Relaxed structures from a DFT study of Be on Zr's site in ZrO2 (P42/nmc)

They can include metastable forms and reference structures, such as a clean host or a free molecule. Learned potentials proposed many of the starting structures, and made any amorphous part.

A periodic cell (BeO40Zr19, charge +3, atomic moments summing to 0.9 μB), relaxed in r2SCAN:
60
Lattice="3.6008 7.2017 -5.2272 3.6008 7.2017 5.2272 7.2017 -3.6008 -5.2272" pbc="T T T"
O 9.902 2.815 -8.158
O 8.056 4.612 -7.626
Zr 6.305 4.428 -6.551
Zr 10.01 4.528 -6.548
O 6.192 6.273 -5.589
O 9.929 2.699 -5.528
O 13.451 10.038 -5.524
O 6.191 2.665 -5.383
O 9.802 6.364 -5.446
O 11.952 7.964 -5.086
O 8.118 0.904 -5.035
O 8.054 4.459 -5.044
O 7.974 8.128 -4.842
Zr 8.069 6.228 -4.032
Zr 4.443 6.359 -4.041
Zr 11.743 9.827 -4.002
Zr 8.114 9.995 -3.977
Zr 8.162 2.711 -3.927
Zr 8.241 -0.887 -3.835
Zr 4.617 2.883 -3.754
Zr 11.569 6.318 -3.835
O 2.714 2.72 -2.997
O 6.313 6.353 -2.972
O 9.957 2.701 -2.905
O 6.402 -0.953 -2.803
O 6.393 2.839 -2.792
O 9.77 6.608 -2.803
O 9.891 9.796 -2.818
O 6.378 10.16 -2.848
O 4.542 4.56 -2.457
O 8.241 11.837 -2.49
O 4.609 0.964 -2.409
O 8.088 0.99 -2.44
O 8.177 4.581 -2.411
O 11.814 8.167 -2.437
O 4.622 8.048 -2.34
O 7.998 8.345 -1.92
Be 5.784 7.225 -1.742
Zr 6.37 11.917 -1.511
Zr 2.697 0.934 -1.38
Zr 6.372 0.887 -1.321
Zr 2.791 4.523 -1.341
Zr 6.39 4.476 -1.297
Zr 10.174 8.16 -1.27
Zr 9.862 4.674 -1.241
O 7.086 8.549 -0.946
O 6.015 6.354 -0.489
O 2.711 2.739 -0.304
O 6.384 2.626 -0.211
O 9.673 6.472 -0.17
O 4.55 4.477 0.144
O 7.84 11.617 0.122
O 7.977 4.549 0.247
O 0.853 0.997 0.261
O 4.322 8.232 0.302
O 7.612 8.292 0.311
Zr 4.577 6.359 1.154
Zr 8.176 6.234 1.428
O 6.314 6.582 2.216
O 4.418 8.319 2.929

A periodic cell (BeO40Zr19, charge +4, net moment 2 μB), relaxed in HSE06:
60
Lattice="3.6008 7.2017 -5.2272 3.6008 7.2017 5.2272 7.2017 -3.6008 -5.2272" pbc="T T T"
O 10.037 2.868 -8.107
O 9.975 6.067 -8.064
O 7.949 4.32 -7.703
Zr 6.212 4.402 -6.587
Zr 9.683 4.495 -6.554
O 9.963 2.704 -5.469
O 6.238 6.179 -5.524
O 13.515 9.938 -5.493
O 6.359 2.79 -5.353
O 9.862 6.322 -5.384
O 8.092 0.968 -5.081
O 8.159 4.5 -5.082
O 11.921 7.977 -5.098
O 7.905 8.116 -4.806
Zr 8.124 -0.823 -4.057
Zr 4.504 6.135 -4.121
Zr 8.035 6.252 -4.016
Zr 11.755 9.867 -3.957
Zr 8.056 9.989 -4.042
Zr 8.125 2.729 -3.948
Zr 4.651 2.646 -3.801
Zr 11.54 6.448 -3.754
O 2.723 2.682 -3.131
O 6.304 10.139 -3.05
O 9.924 2.686 -2.864
O 6.236 6.534 -2.876
O 9.675 6.702 -2.784
O 6.393 2.745 -2.743
O 9.637 9.648 -2.719
O 8.055 0.91 -2.479
O 4.599 4.522 -2.506
O 8.13 4.579 -2.462
O 11.803 8.196 -2.461
O 4.581 0.925 -2.246
Be 5.931 7.136 -1.492
Zr 6.298 11.851 -1.532
Zr 2.837 4.59 -1.414
O 7.025 8.696 -1.392
Zr 6.395 0.838 -1.295
Zr 2.68 0.896 -1.318
Zr 6.399 4.386 -1.27
Zr 9.862 4.524 -1.296
O 4.64 8.046 -1.173
Zr 10.048 8.154 -1.165
O 6.67 9.506 -0.594
O 2.689 2.779 -0.454
O 10.06 6.248 -0.269
O 6.343 6.281 -0.289
O 6.414 2.607 -0.153
O 4.589 4.505 0.088
O 7.921 11.542 0.061
O 8.118 4.492 0.186
O 4.606 8.203 0.245
O 1.045 0.873 0.387
O 8.503 8.056 0.387
Zr 4.588 6.255 1.24
Zr 8.124 6.303 1.271
O 6.334 6.465 2.308
O 4.562 4.612 2.68
O 4.406 8.275 2.833

A periodic cell (BeO40Zr19, charge +3, net moment 1 μB), relaxed in HSE06:
60
Lattice="3.6008 7.2017 -5.2272 3.6008 7.2017 5.2272 7.2017 -3.6008 -5.2272" pbc="T T T"
O 10.007 2.87 -8.103
O 7.967 4.384 -7.677
Zr 6.223 4.454 -6.584
Zr 9.709 4.495 -6.535
O 9.956 2.687 -5.47
O 6.281 6.211 -5.502
O 13.519 9.889 -5.496
O 6.326 2.793 -5.434
O 9.833 6.333 -5.415
O 8.046 0.976 -5.08
O 4.39 4.428 -5.103
O 8.159 4.482 -5.056
O 11.894 7.975 -5.076
O 7.908 8.132 -4.79
Zr 8.088 -0.812 -4.07
Zr 4.503 6.165 -4.057
Zr 8.026 6.256 -4.015
Zr 8.06 9.995 -4.018
Zr 4.603 2.656 -3.915
Zr 8.106 2.711 -3.923
Zr 11.704 9.859 -3.942
Zr 11.539 6.434 -3.766
O 6.273 10.166 -3.098
O 6.385 -1.154 -2.858
O 9.915 2.631 -2.858
O 6.348 2.757 -2.818
O 6.26 6.518 -2.831
O 9.664 6.74 -2.834
O 9.751 9.689 -2.829
O 8.032 0.911 -2.458
O 4.574 4.532 -2.48
O 8.155 11.763 -2.513
O 8.141 4.562 -2.447
O 11.797 8.165 -2.44
O 4.548 0.878 -2.227
Zr 6.295 11.722 -1.492
Zr 2.816 4.588 -1.416
Be 6.091 7.306 -1.441
O 7.194 8.614 -1.445
Zr 2.675 0.903 -1.312
Zr 6.36 0.869 -1.307
Zr 9.861 4.45 -1.269
Zr 6.373 4.453 -1.298
O 4.659 8.07 -1.156
Zr 9.998 8.144 -1.193
O 6.786 9.57 -0.663
O 2.671 2.781 -0.469
O 10.077 6.225 -0.331
O 6.377 6.302 -0.265
O 6.402 2.635 -0.216
O 4.588 4.509 0.112
O 8.125 4.479 0.209
O 4.527 8.173 0.264
O 1.032 0.871 0.393
O 8.571 8.016 0.46
Zr 4.545 6.246 1.256
Zr 8.093 6.271 1.303
O 6.312 9.876 2.083
O 6.294 6.423 2.336
O 4.392 8.248 2.833

A periodic cell (BeO40Zr19, charge +2), relaxed in HSE06:
60
Lattice="3.6008 7.2017 -5.2272 3.6008 7.2017 5.2272 7.2017 -3.6008 -5.2272" pbc="T T T"
O 9.859 2.716 -8.116
O 8.062 4.553 -7.613
Zr 9.975 4.486 -6.711
Zr 6.31 4.46 -6.487
O 10.212 2.849 -5.507
O 6.134 6.324 -5.548
O 13.484 10.049 -5.512
O 6.16 2.642 -5.429
O 10.087 6.164 -5.411
O 8.013 4.476 -4.999
O 8.143 7.994 -5.026
O 11.99 8.001 -4.972
O 8.345 0.991 -4.929
Zr 4.439 6.411 -3.972
Zr 11.681 9.858 -3.972
Zr 8.14 2.747 -3.867
Zr 8.036 6.246 -3.903
Zr 8.014 9.778 -3.937
Zr 8.234 -0.755 -3.847
Zr 4.588 2.893 -3.728
Zr 11.621 6.438 -3.693
O 6.264 6.12 -2.97
O 9.962 2.653 -2.925
O 9.822 9.865 -2.871
O 6.364 -0.959 -2.843
O 2.706 2.792 -2.831
O 6.373 2.837 -2.841
O 9.799 6.428 -2.804
O 6.355 10.21 -2.836
O 4.61 0.947 -2.396
O 7.839 8.04 -2.391
O 8.231 11.905 -2.38
O 8.054 0.978 -2.346
O 4.491 4.485 -2.308
O 8.188 4.515 -2.34
O 4.671 7.926 -2.301
O 11.63 8.137 -2.32
Be 6.171 7.338 -1.752
Zr 9.647 8.193 -1.474
Zr 6.366 11.945 -1.46
Zr 2.717 0.902 -1.41
Zr 6.33 0.767 -1.252
Zr 6.349 4.434 -1.284
Zr 2.701 4.514 -1.264
Zr 9.891 4.702 -1.194
O 6.221 6.267 -0.435
O 6.301 8.676 -0.336
O 2.736 2.643 -0.229
O 6.438 2.564 -0.24
O 9.634 6.572 -0.192
O 7.847 11.64 0.21
O 0.742 1.064 0.337
O 4.564 4.385 0.265
O 8.051 4.522 0.288
O 7.519 8.371 0.34
O 5.205 8.356 0.467
Zr 4.616 6.184 1.204
Zr 8.101 6.281 1.335
O 6.339 6.495 2.286
O 4.43 8.264 2.919

A periodic cell (BeO40Zr19, charge +1, net moment 1 μB), relaxed in HSE06:
60
Lattice="3.6008 7.2017 -5.2272 3.6008 7.2017 5.2272 7.2017 -3.6008 -5.2272" pbc="T T T"
O 9.84 2.706 -8.119
O 8.055 4.464 -7.62
Zr 9.931 4.492 -6.697
Zr 6.337 4.452 -6.508
O 6.208 6.273 -5.565
O 10.234 2.837 -5.522
O 13.496 10.031 -5.501
O 6.336 2.732 -5.442
O 10.099 6.204 -5.421
O 8.135 4.497 -5.013
O 8.385 0.989 -4.87
O 8.156 8.023 -4.929
O 11.918 8.077 -4.928
Zr 11.633 9.95 -3.956
Zr 8.183 -0.825 -3.91
Zr 8.099 2.748 -3.871
Zr 8.019 6.246 -3.905
Zr 4.426 6.324 -3.94
Zr 8.002 9.809 -3.911
Zr 4.573 2.755 -3.783
Zr 11.566 6.533 -3.654
O 6.248 6.032 -3.005
O 9.956 2.637 -2.909
O 2.687 2.726 -2.908
O 6.318 10.221 -2.877
O 6.352 -0.961 -2.845
O 6.332 2.815 -2.838
O 9.742 6.478 -2.775
O 9.785 9.792 -2.846
O 8.176 4.492 -2.351
O 4.623 7.913 -2.363
O 8.227 11.883 -2.393
O 4.566 0.942 -2.273
O 8.039 0.991 -2.311
O 4.456 4.477 -2.324
O 7.729 8.028 -2.3
O 11.636 8.113 -2.246
Be 6.185 7.517 -1.66
Zr 6.337 11.912 -1.453
Zr 2.645 0.898 -1.38
Zr 2.683 4.532 -1.276
Zr 6.307 4.505 -1.311
Zr 9.54 8.163 -1.332
Zr 6.332 0.825 -1.21
Zr 9.895 4.631 -1.233
O 6.189 6.35 -0.459
O 5.899 8.863 -0.464
O 2.751 2.664 -0.273
O 6.436 2.63 -0.238
O 9.932 6.417 -0.21
O 7.819 11.563 0.197
O 0.916 0.958 0.271
O 4.595 4.401 0.265
O 8.059 4.594 0.274
O 8.229 8.199 0.362
O 5.034 8.417 0.404
Zr 4.603 6.174 1.216
Zr 8.161 6.408 1.293
O 6.351 6.514 2.235
O 4.407 8.247 2.857

A periodic cell (BeO40Zr19), relaxed in HSE06:
60
Lattice="3.6008 7.2017 -5.2272 3.6008 7.2017 5.2272 7.2017 -3.6008 -5.2272" pbc="T T T"
O 9.958 2.903 -8.125
O 7.984 4.453 -7.622
Zr 6.226 4.503 -6.583
Zr 9.731 4.552 -6.506
O 6.353 2.774 -5.562
O 6.259 6.273 -5.561
O 9.924 2.698 -5.513
O 9.921 6.381 -5.53
O 13.537 9.849 -5.535
O 8.072 0.977 -5.039
O 4.434 4.417 -5.045
O 8.177 4.56 -4.983
O 11.861 8.044 -5.001
O 8.001 8.14 -4.905
Zr 8.045 -0.78 -4.053
Zr 4.476 2.643 -3.954
Zr 8.044 2.737 -3.954
Zr 4.451 6.166 -4.029
Zr 7.997 6.361 -3.872
Zr 11.631 6.384 -3.867
Zr 8.007 9.916 -3.911
Zr 11.678 9.904 -3.95
O 6.199 6.109 -2.976
O 6.216 10.078 -2.988
O 6.372 -1.19 -2.927
O 2.668 2.623 -2.941
O 9.852 2.74 -2.932
O 6.286 2.754 -2.913
O 9.841 6.505 -2.939
O 9.823 9.787 -2.938
O 8.027 0.888 -2.393
O 4.424 4.488 -2.385
O 8.108 4.566 -2.361
O 11.743 8.157 -2.435
O 8.06 11.713 -2.409
O 4.5 0.836 -2.293
O 7.882 8.07 -2.176
Zr 2.672 4.556 -1.353
Zr 2.665 0.918 -1.314
Zr 6.306 0.976 -1.314
Zr 9.845 4.403 -1.303
Zr 6.284 4.68 -1.334
Zr 9.786 8.105 -1.342
Zr 6.266 11.427 -1.312
O 4.707 8.089 -1.194
Be 6.641 8.062 -1.063
O 10.063 6.233 -0.387
O 6.559 9.626 -0.356
O 6.417 2.706 -0.297
O 2.689 2.764 -0.342
O 6.56 6.494 -0.335
O 4.628 4.538 0.234
O 8.137 4.497 0.244
O 4.451 8.116 0.234
O 8.561 8.052 0.436
O 1.03 0.878 0.457
Zr 4.42 6.239 1.33
Zr 8.066 6.28 1.283
O 6.248 6.33 2.288
O 4.437 8.133 2.87

A periodic cell (BeO40Zr19, charge -1, net moment 1 μB), relaxed in HSE06:
60
Lattice="3.6008 7.2017 -5.2272 3.6008 7.2017 5.2272 7.2017 -3.6008 -5.2272" pbc="T T T"
O 9.935 2.786 -8.122
O 8.108 4.473 -7.627
Zr 6.385 4.458 -6.592
Zr 10.097 4.513 -6.55
O 6.336 6.244 -5.572
O 9.975 2.643 -5.529
O 6.299 2.767 -5.495
O 9.845 6.364 -5.498
O 13.439 9.899 -5.493
O 8.029 0.906 -4.959
O 8.17 4.435 -5
O 4.336 4.47 -4.956
O 11.881 7.987 -4.948
O 7.991 8.116 -4.791
Zr 8.044 6.191 -4.027
Zr 8.107 -0.922 -3.936
Zr 4.502 2.675 -3.944
Zr 8.079 2.665 -3.885
Zr 4.509 6.24 -3.91
Zr 8.096 9.943 -3.886
Zr 11.704 9.874 -3.941
Zr 11.52 6.323 -3.818
O 2.649 2.61 -3.061
O 6.285 10.34 -3.103
O 6.304 6.004 -3.013
O 6.351 -1.033 -2.879
O 9.92 2.628 -2.892
O 6.287 2.74 -2.88
O 9.713 6.57 -2.855
O 9.891 9.802 -2.869
O 8.152 4.473 -2.369
O 8.043 0.948 -2.308
O 4.444 4.465 -2.329
O 11.701 8.119 -2.342
O 8.195 11.738 -2.331
O 4.506 0.898 -2.232
O 4.755 8.12 -2.201
O 7.759 8.373 -2.041
Zr 6.342 11.602 -1.371
Zr 2.664 0.895 -1.315
Zr 6.303 0.955 -1.287
Zr 9.845 4.426 -1.267
Zr 2.659 4.52 -1.341
Zr 6.293 4.662 -1.299
Be 6.239 8.03 -1.311
Zr 9.794 8.11 -1.225
O 6.566 9.561 -0.57
O 2.708 2.726 -0.387
O 6.307 6.547 -0.424
O 9.981 6.212 -0.295
O 6.384 2.663 -0.237
O 8.017 4.528 0.244
O 1.002 0.845 0.336
O 4.688 4.53 0.27
O 4.207 8.163 0.407
O 8.526 8.052 0.485
Zr 4.495 6.329 1.255
Zr 8.123 6.282 1.319
O 6.301 6.412 2.267
O 4.417 8.181 2.95

A periodic cell (BeO40Zr19, charge -2), relaxed in HSE06:
60
Lattice="3.6008 7.2017 -5.2272 3.6008 7.2017 5.2272 7.2017 -3.6008 -5.2272" pbc="T T T"
O 9.909 2.771 -8.144
O 8.157 4.537 -7.584
Zr 6.383 4.503 -6.593
Zr 9.957 4.532 -6.519
O 6.338 2.742 -5.567
O 9.875 2.674 -5.546
O 6.248 6.268 -5.54
O 9.896 6.381 -5.523
O 13.454 9.917 -5.524
O 8.14 4.527 -4.952
O 8.035 8.098 -5.031
O 8.113 0.891 -4.912
O 4.318 4.421 -4.903
O 11.762 8.117 -4.924
Zr 11.725 9.967 -3.97
Zr 8.179 -0.898 -3.87
Zr 4.496 2.633 -3.924
Zr 8.097 2.726 -3.936
Zr 4.509 6.245 -3.909
Zr 8.11 6.348 -3.896
Zr 11.707 6.337 -3.924
Zr 8.139 9.839 -3.924
O 6.303 6.047 -3
O 6.375 10.188 -2.977
O 6.346 -0.923 -2.906
O 2.689 2.67 -2.904
O 6.28 2.661 -2.949
O 9.883 2.733 -2.936
O 9.916 6.201 -2.906
O 9.94 10.036 -2.939
O 8.255 8.113 -2.536
O 4.499 0.892 -2.361
O 8.095 0.912 -2.292
O 4.446 4.512 -2.279
O 8.079 4.46 -2.299
O 11.674 8.103 -2.343
O 8.136 11.832 -2.245
O 4.611 8.155 -2.138
Zr 9.882 4.458 -1.351
Zr 2.706 0.877 -1.294
Zr 6.304 0.968 -1.333
Zr 2.638 4.498 -1.297
Zr 6.254 4.729 -1.27
Zr 9.815 8.076 -1.315
Zr 6.307 11.533 -1.272
Be 5.551 8.119 -0.8
O 6.122 6.567 -0.354
O 2.693 2.698 -0.304
O 6.309 2.712 -0.311
O 9.925 6.245 -0.314
O 6.136 9.663 -0.328
O 4.582 4.513 0.323
O 7.98 4.589 0.265
O 8.353 8.102 0.307
O 0.963 0.881 0.399
O 4.289 8.109 0.379
Zr 4.515 6.27 1.349
Zr 8.174 6.358 1.298
O 6.357 6.32 2.289
O 4.521 8.038 2.962

A periodic cell (BeO40Zr19, charge +4, net moment 2 μB), relaxed in DD-RSH-CAM:
60
Lattice="3.6008 7.2017 -5.2272 3.6008 7.2017 5.2272 7.2017 -3.6008 -5.2272" pbc="T T T"
O 10.029 2.856 -8.121
O 7.955 4.32 -7.682
Zr 6.214 4.405 -6.583
Zr 9.683 4.497 -6.541
O 9.952 2.694 -5.487
O 6.24 6.18 -5.528
O 13.525 9.947 -5.512
O 6.366 2.788 -5.368
O 9.857 6.329 -5.391
O 8.082 0.964 -5.067
O 8.171 4.505 -5.061
O 11.916 7.99 -5.083
O 7.901 8.117 -4.788
Zr 8.124 -0.824 -4.055
Zr 4.498 6.135 -4.128
Zr 8.121 2.73 -3.952
Zr 8.04 6.256 -4.008
Zr 8.055 9.99 -4.038
Zr 11.751 9.875 -3.949
Zr 4.655 2.65 -3.803
Zr 11.551 6.452 -3.756
O 6.305 10.173 -3.066
O 9.924 2.684 -2.883
O 6.223 6.523 -2.876
O 6.374 -1.135 -2.839
O 6.394 2.757 -2.759
O 9.685 6.697 -2.787
O 9.646 9.654 -2.726
O 8.054 0.922 -2.464
O 4.594 4.514 -2.498
O 11.804 8.184 -2.451
O 8.13 4.581 -2.445
O 4.584 0.938 -2.232
Be 5.903 7.108 -1.493
Zr 6.301 11.874 -1.545
Zr 2.839 4.585 -1.415
O 7.027 8.677 -1.394
Zr 6.396 0.842 -1.29
Zr 2.681 0.895 -1.32
Zr 6.397 4.381 -1.272
Zr 9.864 4.536 -1.296
O 4.633 8.029 -1.161
Zr 10.062 8.152 -1.163
O 6.668 9.488 -0.627
O 2.689 2.773 -0.466
O 6.327 6.266 -0.3
O 10.063 6.253 -0.27
O 6.413 2.612 -0.163
O 4.582 4.498 0.095
O 7.924 11.54 0.063
O 8.119 4.493 0.201
O 4.582 8.185 0.25
O 1.047 0.875 0.399
O 8.51 8.06 0.393
Zr 4.594 6.244 1.234
Zr 8.134 6.307 1.273
O 6.327 9.878 2.073
O 6.341 6.472 2.291
O 4.57 4.623 2.688
O 4.408 8.283 2.849

A periodic cell (BeO40Zr19, charge +3, net moment 1 μB), relaxed in DD-RSH-CAM:
60
Lattice="3.6008 7.2017 -5.2272 3.6008 7.2017 5.2272 7.2017 -3.6008 -5.2272" pbc="T T T"
O 10.003 2.863 -8.119
O 7.968 4.384 -7.661
Zr 6.223 4.456 -6.578
Zr 9.706 4.494 -6.53
O 9.948 2.679 -5.485
O 6.332 2.787 -5.45
O 6.29 6.212 -5.506
O 13.531 9.89 -5.513
O 9.831 6.335 -5.426
O 8.04 0.97 -5.066
O 4.41 4.431 -5.093
O 11.886 7.988 -5.058
O 8.167 4.484 -5.039
O 7.913 8.132 -4.784
Zr 8.089 -0.818 -4.069
Zr 4.506 6.169 -4.056
Zr 8.033 6.262 -4.011
Zr 8.062 9.994 -4.02
Zr 4.6 2.65 -3.931
Zr 8.106 2.709 -3.924
Zr 11.705 9.862 -3.941
Zr 11.556 6.436 -3.767
O 6.277 10.181 -3.113
O 6.382 -1.154 -2.866
O 9.915 2.628 -2.874
O 6.346 2.759 -2.841
O 6.26 6.526 -2.828
O 9.678 6.731 -2.841
O 9.755 9.687 -2.842
O 4.577 4.537 -2.471
O 8.159 11.763 -2.504
O 8.033 0.913 -2.443
O 8.141 4.561 -2.434
O 11.801 8.159 -2.43
O 4.55 0.878 -2.23
Zr 6.297 11.724 -1.496
Zr 2.821 4.583 -1.419
Be 6.075 7.296 -1.426
O 7.139 8.646 -1.425
Zr 2.681 0.902 -1.314
Zr 6.358 0.871 -1.308
Zr 6.371 4.449 -1.303
Zr 9.865 4.453 -1.27
Zr 10.02 8.137 -1.194
O 4.648 8.052 -1.136
O 6.752 9.61 -0.648
O 2.674 2.777 -0.479
O 10.086 6.224 -0.332
O 6.371 6.287 -0.273
O 6.401 2.639 -0.232
O 4.585 4.505 0.12
O 8.131 4.478 0.222
O 4.513 8.159 0.275
O 1.038 0.87 0.402
O 8.551 8.016 0.434
Zr 4.544 6.235 1.258
Zr 8.094 6.273 1.298
O 6.318 9.88 2.08
O 6.296 6.422 2.324
O 4.398 8.25 2.848

A periodic cell (BeO40Zr19, charge +2), relaxed in DD-RSH-CAM:
60
Lattice="3.6008 7.2017 -5.2272 3.6008 7.2017 5.2272 7.2017 -3.6008 -5.2272" pbc="T T T"
O 9.804 2.738 -8.118
O 8.077 4.663 -7.57
Zr 9.928 4.46 -6.661
Zr 6.307 4.577 -6.521
Zr 9.982 7.899 -6.443
O 6.059 2.722 -5.558
O 6.048 6.378 -5.551
O 10.169 2.808 -5.474
O 13.435 10.044 -5.547
O 10.078 6.136 -5.334
O 8.27 1.064 -5.014
O 7.999 4.525 -4.988
O 11.975 7.938 -5.029
O 8.15 8.015 -5.048
Zr 11.717 9.835 -4.079
Zr 8.173 -0.659 -3.919
Zr 8.216 2.798 -3.873
Zr 8.112 6.3 -3.857
Zr 4.411 6.415 -3.929
Zr 4.599 2.921 -3.839
Zr 7.982 9.771 -3.818
Zr 11.648 6.38 -3.659
O 6.37 2.962 -2.989
O 6.312 6.223 -2.952
O 9.927 9.861 -2.994
O 10.025 2.631 -2.932
O 6.424 -0.953 -2.754
O 2.773 2.776 -2.824
O 6.258 10.186 -2.829
O 9.84 6.393 -2.742
O 8.052 8.144 -2.45
O 4.666 0.902 -2.403
O 8.033 1.064 -2.415
O 4.499 4.553 -2.38
O 11.697 8.085 -2.377
O 8.212 11.742 -2.447
O 8.225 4.511 -2.335
O 4.585 7.779 -2.183
Be 5.922 7.161 -1.671
Zr 9.804 8.259 -1.495
Zr 6.347 11.939 -1.485
Zr 2.798 0.927 -1.421
Zr 6.382 4.382 -1.351
Zr 2.745 4.482 -1.287
Zr 9.905 4.76 -1.113
O 6.561 2.559 -0.391
O 6.089 6.183 -0.444
O 6.278 8.592 -0.255
O 2.643 2.63 -0.212
O 9.673 6.644 -0.123
O 4.523 4.298 0.197
O 7.794 11.687 0.187
O 8.07 4.573 0.302
O 7.467 8.317 0.411
O 0.578 1.084 0.496
O 5.194 8.273 0.557
Zr 4.639 6.069 1.154
Zr 8.165 6.294 1.422
O 6.318 6.421 2.316
O 4.476 8.36 3.063

A periodic cell (BeO40Zr19, charge +1, net moment 1 μB), relaxed in DD-RSH-CAM:
60
Lattice="3.6008 7.2017 -5.2272 3.6008 7.2017 5.2272 7.2017 -3.6008 -5.2272" pbc="T T T"
O 9.837 2.706 -8.137
O 8.057 4.466 -7.605
Zr 9.938 4.485 -6.696
Zr 6.343 4.46 -6.506
O 6.212 6.279 -5.577
O 6.334 2.736 -5.458
O 10.233 2.83 -5.538
O 13.502 10.032 -5.514
O 10.096 6.205 -5.431
O 8.13 4.502 -4.995
O 8.375 0.987 -4.864
O 8.166 8.029 -4.913
O 11.908 8.078 -4.918
Zr 11.628 9.955 -3.954
Zr 8.187 -0.819 -3.916
Zr 8.104 2.751 -3.874
Zr 4.428 6.34 -3.939
Zr 8.01 6.252 -3.899
Zr 8.002 9.808 -3.913
Zr 4.58 2.761 -3.781
Zr 11.568 6.527 -3.652
O 6.243 6.028 -3.015
O 6.358 -0.966 -2.85
O 9.96 2.638 -2.932
O 2.692 2.721 -2.924
O 6.34 2.827 -2.855
O 9.783 9.784 -2.857
O 6.317 10.22 -2.881
O 9.742 6.477 -2.788
O 8.236 11.891 -2.384
O 4.573 0.94 -2.259
O 8.042 0.996 -2.301
O 4.448 4.464 -2.312
O 8.179 4.493 -2.338
O 4.622 7.9 -2.348
O 7.724 8.017 -2.283
O 11.638 8.099 -2.238
Be 6.179 7.5 -1.656
Zr 6.35 11.931 -1.468
Zr 2.65 0.897 -1.383
Zr 2.675 4.53 -1.276
Zr 6.303 4.504 -1.323
Zr 9.536 8.161 -1.33
Zr 6.334 0.825 -1.206
Zr 9.899 4.638 -1.23
O 6.175 6.343 -0.471
O 5.873 8.835 -0.451
O 6.446 2.638 -0.252
O 2.749 2.665 -0.281
O 9.922 6.417 -0.217
O 7.817 11.567 0.205
O 0.912 0.964 0.286
O 4.599 4.392 0.275
O 8.06 4.596 0.289
O 8.229 8.206 0.369
O 5.019 8.4 0.411
Zr 4.611 6.168 1.204
Zr 8.169 6.418 1.3
O 6.354 6.524 2.219
O 4.411 8.262 2.88

A periodic cell (BeO40Zr19), relaxed in DD-RSH-CAM:
60
Lattice="3.6008 7.2017 -5.2272 3.6008 7.2017 5.2272 7.2017 -3.6008 -5.2272" pbc="T T T"
O 9.95 2.892 -8.14
O 7.982 4.453 -7.61
Zr 6.221 4.505 -6.587
Zr 9.735 4.556 -6.503
O 6.354 2.776 -5.576
O 6.26 6.271 -5.571
O 13.549 9.846 -5.551
O 9.921 2.694 -5.52
O 9.919 6.391 -5.533
O 8.074 0.982 -5.028
O 4.436 4.414 -5.039
O 8.182 4.566 -4.972
O 11.869 8.041 -4.988
O 7.995 8.142 -4.893
O 4.637 8.08 -4.748
Zr 8.04 -0.778 -4.057
Zr 4.471 2.638 -3.959
Zr 8.041 2.742 -3.958
Zr 4.444 6.162 -4.035
Zr 11.678 9.904 -3.954
Zr 7.998 6.365 -3.867
Zr 11.63 6.387 -3.859
Zr 8.009 9.924 -3.916
O 2.666 2.621 -2.95
O 6.199 6.095 -2.99
O 9.825 9.793 -2.954
O 6.22 10.091 -3.003
O 6.37 -1.189 -2.937
O 6.284 2.745 -2.932
O 9.848 2.754 -2.945
O 9.841 6.503 -2.944
O 8.026 0.887 -2.382
O 4.421 4.49 -2.374
O 8.108 4.571 -2.35
O 11.739 8.154 -2.424
O 8.058 11.717 -2.399
O 4.498 0.837 -2.284
O 7.884 8.064 -2.169
Zr 2.669 4.56 -1.355
Zr 2.662 0.921 -1.311
Zr 6.308 0.976 -1.324
Zr 9.84 4.402 -1.301
Zr 6.285 4.68 -1.344
Zr 9.781 8.103 -1.341
Zr 6.266 11.418 -1.314
O 4.696 8.09 -1.155
Be 6.655 8.058 -1.054
O 2.689 2.77 -0.353
O 10.071 6.232 -0.397
O 6.573 9.625 -0.366
O 6.42 2.701 -0.313
O 6.57 6.485 -0.344
O 4.632 4.541 0.242
O 8.145 4.492 0.254
O 4.442 8.117 0.254
O 8.555 8.047 0.44
Zr 4.419 6.242 1.336
Zr 8.062 6.271 1.28
O 6.25 6.331 2.278
O 4.433 8.131 2.888

A periodic cell (BeO40Zr19, charge -1, net moment 1 μB), relaxed in DD-RSH-CAM:
60
Lattice="3.6008 7.2017 -5.2272 3.6008 7.2017 5.2272 7.2017 -3.6008 -5.2272" pbc="T T T"
O 9.931 2.782 -8.135
O 8.109 4.478 -7.615
Zr 6.389 4.458 -6.59
Zr 10.106 4.518 -6.547
O 6.342 6.244 -5.585
O 9.987 2.64 -5.543
O 6.296 2.768 -5.504
O 9.838 6.37 -5.507
O 13.439 9.899 -5.505
O 8.168 4.43 -4.987
O 8.025 0.909 -4.948
O 4.333 4.468 -4.947
O 11.873 7.987 -4.934
O 7.983 8.115 -4.784
Zr 8.042 6.189 -4.031
Zr 8.109 -0.921 -3.944
Zr 4.5 2.671 -3.945
Zr 8.075 2.664 -3.879
Zr 4.504 6.235 -3.911
Zr 8.097 9.94 -3.881
Zr 11.704 9.873 -3.947
Zr 11.517 6.326 -3.808
O 6.283 10.345 -3.112
O 6.302 5.993 -3.027
O 6.357 -1.035 -2.886
O 9.923 2.624 -2.906
O 6.284 2.735 -2.895
O 9.708 6.569 -2.863
O 9.895 9.81 -2.879
O 8.151 4.471 -2.354
O 8.043 0.95 -2.297
O 4.439 4.471 -2.321
O 11.699 8.115 -2.332
O 8.199 11.737 -2.324
O 4.509 0.9 -2.224
O 4.759 8.121 -2.188
O 7.768 8.379 -2.036
Zr 6.345 11.602 -1.374
Zr 2.665 0.896 -1.318
Zr 6.305 0.96 -1.29
Zr 9.843 4.424 -1.269
Zr 2.657 4.519 -1.346
Zr 6.288 4.665 -1.302
Be 6.247 8.034 -1.313
Zr 9.789 8.106 -1.22
O 6.576 9.562 -0.576
O 2.699 2.728 -0.395
O 6.299 6.545 -0.441
O 9.98 6.206 -0.3
O 6.389 2.66 -0.244
O 1.007 0.842 0.349
O 4.691 4.526 0.282
O 8.021 4.532 0.257
O 4.199 8.167 0.42
O 8.528 8.049 0.495
Zr 4.498 6.33 1.253
Zr 8.131 6.282 1.329
O 6.248 9.81 2.158
O 6.304 6.418 2.252
O 4.415 8.186 2.961
